Crystal record: Ca6Sn2O (P-3m1)

The starting structure is a calculated one from the Alexandria database (agm003492503).

r2SCAN: meta-GGA DFT (our DFT code), gave the structure
HSE06: hybrid DFT (VASP), at the r2SCAN geometry
PBEsol: plane-wave DFT (our DFT code), relaxed for itself
MACE-MPA-0: machine-learned potential, relaxed for itself

Computing times, on virtual CPUs of a shared AMD EPYC server
Method | k-points | One run
r2SCAN (our DFT code) | 4×4×5 | 38 s on 1 CPU
r2SCAN (VASP) | 4×4×5 | not given
PBEsol (our DFT code) | 4×4×5 | 27 s on 1 CPU
OFR2 (VASP) | 4×4×5 | not given
r2SCAN+D3(BJ)-ATM (our DFT code) | 4×4×5 | 21 s on 1 CPU
HSE06 (VASP) | 2×2×3 | not given
HISS (our DFT code) | 3×3×3 | 77 s on 1 CPU
HSE06 (our DFT code) | 3×3×3 | 70 s on 1 CPU
MACE-MPA-0 | n/a | under 1 s on 1 CPU
One run is the wall time to compute the 9-atom cell from scratch, at fixed geometry with those k-points, plus any analysis of its bands, orbitals and charges, which differs between methods. Semilocal runs correct the energies, forces and stresses of HISS (our DFT code) and HSE06 (our DFT code) for a coarse k-mesh, and a single run's time leaves them out.

Property | Method and value
Band gap (eV) | r2SCAN gives 0.16, HSE06 gives 0.42, PBEsol gives 0.00
Formation energy (eV/atom) | r2SCAN gives −1.199, PBEsol gives −1.128, MACE-MPA-0 gives −1.101
Volume per atom (Å³) | r2SCAN gives 26.36, PBEsol gives 25.59, MACE-MPA-0 gives 26.65
Bulk modulus (GPa) | PBEsol gives 41, MACE-MPA-0 gives 39
Shear modulus (GPa) | PBEsol gives 28, MACE-MPA-0 gives 25
Debye temperature from elasticity (K) | PBEsol gives 316, MACE-MPA-0 gives 299
Highest TO phonon at Γ (cm⁻¹) | PBEsol gives 301, MACE-MPA-0 gives 263

The r2SCAN gap is so narrow that the bands may be crossed or inverted.

At 0 K, PBEsol finds no imaginary vibration at the zone centre.

The crystal is trigonal (P-3m1). Its primitive cell in extended XYZ format, in Å:
9
Lattice="6.9365 0 0 -3.4683 6.0072 0 0 0 5.6939" pbc="T T T"
O 0 0 0
Ca -1.771 5.027 1.376
Ca 5.239 0.98 4.318
Ca 0 1.96 1.376
Ca 3.468 4.047 4.318
Ca 1.771 5.027 1.376
Ca 1.697 0.98 4.318
Sn 0 4.005 4.273
Sn 3.468 2.002 1.421